Relaxed structures: BiS2

In BiS2, a fraction x of the Bi atoms was replaced by Sb. Every composition used one cell of 12 atoms with 4 of these sites, and the atoms and the lattice relaxed.

Bi3SbS8 (Cm), relaxed in rev-vdW-DF2 (VASP):
{"group": "Cm", "cell": {"a": 15.819, "b": 4.004, "c": 11.365, "beta": 127.48}, "sites": [["Bi", "2a", 0.2011, 0, 0.1043], ["Bi", "2a", 0.2962, 0.5, 0.8938], ["Bi", "2a", 0.3998, 0.5, 0.62], ["S", "2a", 0.0312, 0.5, 0.9422], ["S", "2a", 0.0808, 0.5, 0.5359], ["S", "2a", 0.1517, 0, 0.8358], ["S", "2a", 0.2119, 0.5, 0.3496], ["S", "2a", 0.2854, 0, 0.6502], ["S", "2a", 0.3429, 0.5, 0.1605], ["S", "2a", 0.4249, 0, 0.4644], ["S", "2a", 0.4622, 0, 0.0516], ["Sb", "2a", 0.1117, 0, 0.3915]]}

Bi3SbS8 (Cm), relaxed in r2SCAN+D3(BJ) (VASP):
{"group": "Cm", "cell": {"a": 15.714, "b": 3.994, "c": 11.44, "beta": 126.87}, "sites": [["Bi", "2a", 0.1962, 0, 0.0968], ["Bi", "2a", 0.2988, 0.5, 0.8997], ["Bi", "2a", 0.3972, 0.5, 0.6117], ["S", "2a", 0.0297, 0.5, 0.9423], ["S", "2a", 0.0826, 0.5, 0.5393], ["S", "2a", 0.1534, 0, 0.8386], ["S", "2a", 0.2119, 0.5, 0.3524], ["S", "2a", 0.2871, 0, 0.649], ["S", "2a", 0.3383, 0.5, 0.1555], ["S", "2a", 0.4267, 0, 0.4632], ["S", "2a", 0.462, 0, 0.0512], ["Sb", "2a", 0.1161, 0, 0.4003]]}

BiSbS4 (Cm), relaxed in rev-vdW-DF2 (VASP):
{"group": "Cm", "cell": {"a": 15.706, "b": 3.978, "c": 11.354, "beta": 126.95}, "sites": [["Bi", "2a", 0.1031, 0, 0.3844], ["Bi", "2a", 0.3016, 0.5, 0.8974], ["S", "2a", 0.0397, 0.5, 0.9479], ["S", "2a", 0.0762, 0.5, 0.5405], ["S", "2a", 0.1575, 0, 0.8429], ["S", "2a", 0.2147, 0.5, 0.3511], ["S", "2a", 0.288, 0, 0.6528], ["S", "2a", 0.3422, 0.5, 0.1604], ["S", "2a", 0.4179, 0, 0.462], ["S", "2a", 0.4707, 0, 0.0585], ["Sb", "2a", 0.2006, 0, 0.0957], ["Sb", "2a", 0.3878, 0.5, 0.6062]]}

BiSbS4 (Cm), relaxed in r2SCAN+D3(BJ) (VASP):
{"group": "Cm", "cell": {"a": 15.576, "b": 3.965, "c": 11.46, "beta": 126.11}, "sites": [["Bi", "2a", 0.1062, 0, 0.3948], ["Bi", "2a", 0.307, 0.5, 0.9053], ["S", "2a", 0.0397, 0.5, 0.9476], ["S", "2a", 0.075, 0.5, 0.5435], ["S", "2a", 0.1621, 0, 0.8478], ["S", "2a", 0.2131, 0.5, 0.3535], ["S", "2a", 0.2882, 0, 0.6502], ["S", "2a", 0.3391, 0.5, 0.1555], ["S", "2a", 0.4165, 0, 0.4585], ["S", "2a", 0.4724, 0, 0.0581], ["Sb", "2a", 0.1972, 0, 0.0883], ["Sb", "2a", 0.3836, 0.5, 0.5968]]}

BiSb3S8 (Cm), relaxed in rev-vdW-DF2 (VASP):
{"group": "Cm", "cell": {"a": 15.603, "b": 3.953, "c": 11.405, "beta": 126.55}, "sites": [["Bi", "2a", 0.1964, 0, 0.0978], ["S", "2a", 0.0304, 0.5, 0.941], ["S", "2a", 0.0799, 0.5, 0.5411], ["S", "2a", 0.1617, 0, 0.8421], ["S", "2a", 0.2121, 0.5, 0.3494], ["S", "2a", 0.2872, 0, 0.6469], ["S", "2a", 0.3448, 0.5, 0.1589], ["S", "2a", 0.4192, 0, 0.4563], ["S", "2a", 0.4656, 0, 0.0575], ["Sb", "2a", 0.1105, 0, 0.3976], ["Sb", "2a", 0.3047, 0.5, 0.9104], ["Sb", "2a", 0.3874, 0.5, 0.6011]]}

BiSb3S8 (Cm), relaxed in r2SCAN+D3(BJ) (VASP):
{"group": "Cm", "cell": {"a": 15.444, "b": 3.933, "c": 11.534, "beta": 125.33}, "sites": [["Bi", "2a", 0.3084, 0.5, 0.9099], ["S", "2a", 0.033, 0.5, 0.9416], ["S", "2a", 0.0813, 0.5, 0.5481], ["S", "2a", 0.1593, 0, 0.846], ["S", "2a", 0.2128, 0.5, 0.3574], ["S", "2a", 0.2886, 0, 0.6476], ["S", "2a", 0.3327, 0.5, 0.1511], ["S", "2a", 0.4207, 0, 0.4559], ["S", "2a", 0.4706, 0, 0.059], ["Sb", "2a", 0.1167, 0, 0.4101], ["Sb", "2a", 0.1899, 0, 0.081], ["Sb", "2a", 0.3859, 0.5, 0.5924]]}
